Relaxed structures: WMoSe3Te

One point defect at a time was put into WMoSe3Te: Te-on-Se antisite (site 2 of 3); W vacancy; Mo-on-W antisite. The perfect cell has 24 atoms. Its lattice was held, and the atoms relaxed.

A neutral Te-on-Se antisite (site 2 of 3) in WMoSe3Te (P3m1), 24-atom cell, relaxed in PBE+D3(BJ) (VASP):
{"group": "P3m1", "cell": {"a": 6.662, "c": 13.017}, "sites": [["Mo", "1a", 0, 0, 0.2384], ["Mo", "3d", 0.5004, 0.0008, 0.2373], ["Se", "1a", 0, 0, 0.883], ["Se", "1c", "2/3", "1/3", 0.1114], ["Se", "3d", 0.1663, 0.3327, 0.1118], ["Se", "3d", 0.5, 0, 0.6287], ["Se", "3d", 0.5007, 0.0015, 0.886], ["Te", "1a", 0, 0, 0.6134], ["Te", "1c", "2/3", "1/3", 0.384], ["Te", "3d", 0.1677, 0.3354, 0.383], ["W", "1c", "2/3", "1/3", 0.7569], ["W", "3d", 0.1691, 0.3381, 0.7575]]}

A neutral W vacancy in WMoSe3Te (P3m1), 24-atom cell, relaxed in PBE+D3(BJ) (VASP):
{"group": "P3m1", "cell": {"a": 6.662, "c": 13.017}, "sites": [["Mo", "1a", 0, 0, 0.239], ["Mo", "3d", 0.0004, 0.5002, 0.2394], ["Se", "1a", 0, 0, 0.6308], ["Se", "1a", 0, 0, 0.878], ["Se", "1c", "2/3", "1/3", 0.1137], ["Se", "3d", 0.1667, 0.3334, 0.113], ["Se", "3d", 0.5001, 0.0003, 0.6257], ["Se", "3d", 0.5008, 0.0015, 0.8815], ["Te", "1c", "2/3", "1/3", 0.3851], ["Te", "3d", 0.1664, 0.3329, 0.3858], ["W", "3d", 0.1737, 0.3474, 0.7543]]}

A neutral Mo-on-W antisite in WMoSe3Te (P3m1), 24-atom cell, relaxed in PBE+D3(BJ) (VASP):
{"group": "P3m1", "cell": {"a": 6.662, "c": 13.017}, "sites": [["Mo", "1a", 0, 0, 0.2392], ["Mo", "1c", "2/3", "1/3", 0.7539], ["Mo", "3d", 0.5, 0, 0.2393], ["Se", "1a", 0, 0, 0.6264], ["Se", "1a", 0, 0, 0.882], ["Se", "1c", "2/3", "1/3", 0.1132], ["Se", "3d", 0.1667, 0.3334, 0.1132], ["Se", "3d", 0.5001, 0.0002, 0.6261], ["Se", "3d", 0.5001, 0.0003, 0.8821], ["Te", "1c", "2/3", "1/3", 0.3852], ["Te", "3d", 0.1667, 0.3333, 0.3852], ["W", "3d", 0.1673, 0.3345, 0.7541]]}
